Computed properties of Pd2AsBr (P-4)

Pd2AsBr was modelled from Pd2AsCl (P-4; itself made from PdSe by substitution) by replacing Cl by Br.

VASP relaxed the cell in PBEsol, with PBE PAW potentials (As, Br, Pd), a 450 eV cutoff, Gaussian smearing of 0.02 eV. A copy was also relaxed with the machine-learned potential PET-MAD-S 1.6.

Computing times, on virtual CPUs of a shared server
Method | k-points | One run
PBEsol (VASP) | 4×4×4 | 2.8 min on 2 CPUs
LAK (VASP) | 4×4×4 | 2.8 min on 8 CPUs
HSE06 (VASP) | 2×2×2 | 3.4 min on 12 CPUs
PET-MAD-S 1.6 | n/a | under 1 s on 1 CPU
One run is the wall time to compute the 16-atom cell from scratch, at fixed geometry with those k-points, plus any analysis of its bands, orbitals and charges, which differs between methods.

The formation energy's elemental references include the Br2 molecule.

The crystal is tetragonal (P-4). Its primitive cell in POSCAR format:
Pd2AsBr
1.0
0 0 6.5326
-6.5326 0 0
0 -7.5702 0
Br As Pd
4 4 8
Direct
0.6887 0.2006 0.0081
0.3113 0.7994 0.0081
0.7994 0.6887 0.9919
0.2006 0.3113 0.9919
0.1884 0.3274 0.5178
0.8116 0.6726 0.5178
0.3274 0.8116 0.4822
0.6726 0.1884 0.4822
0.5383 0.7175 0.7279
0.2825 0.5383 0.2721
0.7175 0.4617 0.2721
0.4617 0.2825 0.7279
0.5 0 0.2573
0 0.5 0.7427
0 0 0.5
0 0 0

At 0 K, PET-MAD-S 1.6 finds no imaginary vibration in a supercell of 64 atoms.

Property | Method and value
Formation energy (eV/atom) | PBEsol gives −0.191, PET-MAD-S 1.6 gives −0.270
Volume per atom (Å³) | PBEsol gives 20.19, PET-MAD-S 1.6 gives 20.83
Bulk modulus (GPa) | PET-MAD-S 1.6 gives 75

It has no band gap in PBEsol.